Monoclinic Mg2Al2CdS6 from first principles

This crystal was derived from Mg2Sc2MnS6 (C2/m) by replacing Sc by Al, then replacing Mn by Cd.

How was it computed?
Structure relaxed by r2SCAN in the program VASP. Also run on that structure: the hybrid HSE06 (VASP). Relaxed separately: PBEsol (VASP) and the machine-learned potential PET-OMat-S.

Computing times, on virtual CPUs of a shared Intel Xeon server
Method | k-points | One run
r2SCAN (VASP) | 6×6×6 | not given
r2SCAN (GPAW) | 6×6×6 | 6 min on 8 CPUs
PBEsol (VASP) | 6×6×6 | not given
SCAN (VASP) | 6×6×6 | not given
HSE06 (VASP) | 6×6×6 | not given
RS-DDH (VASP) | 4×4×3 | not given
PET-OMat-S | n/a | under 1 s on 1 CPU
One run is the wall time to compute the 11-atom cell from scratch, at fixed geometry with those k-points, plus any analysis of its bands, orbitals and charges, which differs between methods. HSE06 (VASP) takes its exact exchange from every second k-point along each axis. One run of RS-DDH (VASP) leaves out the run for its permittivity.

The formation energy's elemental references include the S8 molecule.

What does the calculation predict?
Property | r2SCAN | HSE06 | PBEsol | PET-OMat-S
Band gap (eV) | 2.31 | 2.79 | 1.69 | n/a
Formation energy (eV/atom) | −1.257 | n/a | −1.106 | −1.051
Volume per atom (Å³) | 18.50 | n/a | 18.25 | 18.89
Bulk modulus (GPa) | n/a | n/a | n/a | 61
Harmonic-mean electron mass (m_e) | 0.370 | n/a | 0.361 | n/a
Harmonic-mean hole mass (m_e) | 0.67 | n/a | 0.64 | n/a

In r2SCAN the gap is direct; the valence edge is mainly S p.

What is known of its stability?
At 0 K, PET-OMat-S finds no imaginary vibration at the zone centre.

Where are the atoms?
The crystal is monoclinic (C2/m). Its primitive cell in extended XYZ format, in Å:
11
Lattice="3.0832 -5.543 -0.0087 3.0832 5.543 -0.0087 -2.0312 0 5.9581" pbc="T T T"
Mg 3.083 -3.772 -0.009
Mg 3.083 3.772 -0.009
S 1.169 0 1.585
S 2.966 0 4.356
S 0.05 2.063 4.376
S 4.086 -2.063 1.565
S 4.086 2.063 1.565
S 0.05 -2.063 4.376
Al 2.068 -1.872 2.97
Al 2.068 1.872 2.97
Cd -1.016 0 2.979

Mg has 6 S at 2.53 to 2.65 Å; Al has 6 S at 2.38 to 2.50 Å; Cd has 6 S at 2.59 to 2.71 Å.